Relaxed structures: La2NiZn3

In La2NiZn3, every La atom was replaced by Y, Sm or Gd. Each began in the structure of La2NiZn3, and the atoms and the lattice relaxed within its symmetry.

La2NiZn3 (Pmm2), relaxed in r2SCAN (VASP):
{"group": "Pmm2", "cell": {"a": 3.868, "b": 4.445, "c": 7.65}, "sites": [["La", "1a", 0, 0, 0.9983], ["La", "1b", 0, 0.5, 0.4586], ["Ni", "1c", 0.5, 0, 0.3048], ["Zn", "1c", 0.5, 0, 0.6369], ["Zn", "1d", 0.5, 0.5, 0.1428], ["Zn", "1d", 0.5, 0.5, 0.8044]]}

La2NiZn3 (Pmm2), relaxed in optB88-vdW (SIESTA):
{"group": "Pmm2", "cell": {"a": 3.823, "b": 4.402, "c": 7.591}, "sites": [["La", "1a", 0, 0, 0.9936], ["La", "1b", 0, 0.5, 0.4611], ["Ni", "1c", 0.5, 0, 0.3053], ["Zn", "1c", 0.5, 0, 0.6365], ["Zn", "1d", 0.5, 0.5, 0.1439], ["Zn", "1d", 0.5, 0.5, 0.8055]]}

Y2NiZn3 (Pmm2), unstable to distortion according to a learned potential, relaxed in r2SCAN (VASP):
{"group": "Pmm2", "cell": {"a": 3.628, "b": 4.273, "c": 7.476}, "sites": [["Ni", "1c", 0.5, 0, 0.3074], ["Y", "1a", 0, 0, 0.9965], ["Y", "1b", 0, 0.5, 0.4567], ["Zn", "1c", 0.5, 0, 0.6363], ["Zn", "1d", 0.5, 0.5, 0.1425], ["Zn", "1d", 0.5, 0.5, 0.8064]]}

Y2NiZn3 (Pmm2), unstable to distortion according to a learned potential, relaxed in optB88-vdW (SIESTA):
{"group": "Pmm2", "cell": {"a": 3.523, "b": 4.291, "c": 7.435}, "sites": [["Ni", "1c", 0.5, 0, 0.3067], ["Y", "1a", 0, 0, 0.9953], ["Y", "1b", 0, 0.5, 0.4583], ["Zn", "1c", 0.5, 0, 0.6376], ["Zn", "1d", 0.5, 0.5, 0.1422], ["Zn", "1d", 0.5, 0.5, 0.8057]]}

Gd2NiZn3 (Pmm2), spin-polarized, unstable to distortion according to a learned potential, relaxed in r2SCAN (VASP):
{"group": "Pmm2", "cell": {"a": 3.603, "b": 4.344, "c": 7.517}, "sites": [["Gd", "1a", 0, 0, 0.9991], ["Gd", "1b", 0, 0.5, 0.4565], ["Ni", "1c", 0.5, 0, 0.3061], ["Zn", "1c", 0.5, 0, 0.6375], ["Zn", "1d", 0.5, 0.5, 0.142], ["Zn", "1d", 0.5, 0.5, 0.8046]]}

Y2NiZn3 (Pmm2), held on the lattice of La2NiZn3, relaxed in PBEsol (VASP):
{"group": "Pmm2", "cell": {"a": 3.731, "b": 4.421, "c": 7.623}, "sites": [["Ni", "1c", 0.5, 0, 0.3037], ["Y", "1a", 0, 0, 0.0081], ["Y", "1b", 0, 0.5, 0.4517], ["Zn", "1c", 0.5, 0, 0.6329], ["Zn", "1d", 0.5, 0.5, 0.1435], ["Zn", "1d", 0.5, 0.5, 0.8058]]}

Y2NiZn3 (Pmm2), held on the lattice of La2NiZn3, relaxed in r2SCAN (VASP):
{"group": "Pmm2", "cell": {"a": 3.868, "b": 4.445, "c": 7.649}, "sites": [["Ni", "1c", 0.5, 0, 0.3031], ["Y", "1a", 0, 0, 0.0069], ["Y", "1b", 0, 0.5, 0.4534], ["Zn", "1c", 0.5, 0, 0.6315], ["Zn", "1d", 0.5, 0.5, 0.1449], ["Zn", "1d", 0.5, 0.5, 0.8059]]}
